Tetragonal La2Cu2Se5 from first principles

This crystal was built from La2Cu2O5 (P42/m) by replacing O by Se.

The geometry is from r2SCAN (our DFT code, 500 eV cutoff) under symmetry constraints. Values from the hybrid HSE06 (our DFT code) and PBEsol (our DFT code) follow a separate relaxation.

Computing times, on virtual CPUs of a shared AMD EPYC server
Method | k-points | One run
r2SCAN (our DFT code) | 4×4×5 | 63 s on 2 CPUs
r2SCAN (VASP) | 4×4×5 | not given
PBEsol (our DFT code) | 4×4×5 | 64 s on 1 CPU
r2SCAN (our DFT code, second run) | 4×4×5 | 1.7 min on 4 CPUs
HSE06 (our DFT code) | 4×4×5 | 1.7 min on 12 CPUs
PBEsol+DMFT (w2dynamics) | 6×4×4 | not given
One run is the wall time to compute the 18-atom cell from scratch, at fixed geometry with those k-points, plus any analysis of its bands, orbitals and charges, which differs between methods. DMFT's k-points and times are for primitive cells, which can have fewer atoms, and one run covers its bands and all the iterations of its loop.

HSE06 tends to make a metal's bands too wide and its moments too large, so a GGA is often nearer to measurement. The density of states is a broadened average over interpolated bands, and can be 20% or more from the value at the Fermi level itself.

Property | Method and value
Formation energy (eV/atom) | r2SCAN gives −1.275, HSE06 gives −1.241, PBEsol gives −1.078
Volume per atom (Å³) | r2SCAN gives 25.35, HSE06 gives 25.32, PBEsol gives 24.31
Bulk modulus (GPa) | PBEsol gives 63
Density of states within 0.4 eV of E_F (states/eV per atom) | r2SCAN gives 0.31, HSE06 gives 0.26, PBEsol gives 0.31

It has no band gap in r2SCAN, and the states at the Fermi level are mainly Se p and Cu d. It has none in HSE06 either. Dynamical mean-field theory (PBEsol+DMFT in w2dynamics; U = 9.4 eV and J = 0.98 eV on Cu d; a static U of 3 eV on Se p; no 4f states) describes the paramagnet at 600 K. Such results depend on U and J, and some true Mott insulators stay metals. The paramagnet is a Fermi liquid. It has a mass enhancement of 1.0 and no large unscreened d moment.

At 0 K, PBEsol finds no imaginary vibration at the zone centre.

The crystal is tetragonal (P42/m). Its primitive cell in fractional coordinates:
a, b, c = 8.135, 8.135, 6.896 Å; α, β, γ = 90°, 90°, 90°
Se 0 0 0.25
Se 0 0 0.75
Se 0.2062 0.5857 0.2407
Se 0.7938 0.4143 0.7593
Se 0.4143 0.2062 0.7407
Se 0.5857 0.7938 0.2593
Se 0.7938 0.4143 0.2407
Se 0.2062 0.5857 0.7593
Se 0.5857 0.7938 0.7407
Se 0.4143 0.2062 0.2593
Cu 0.4076 0.6819 0
Cu 0.5924 0.3181 0
Cu 0.3181 0.4076 0.5
Cu 0.6819 0.5924 0.5
La 0.1164 0.2712 0
La 0.8836 0.7288 0
La 0.7288 0.1164 0.5
La 0.2712 0.8836 0.5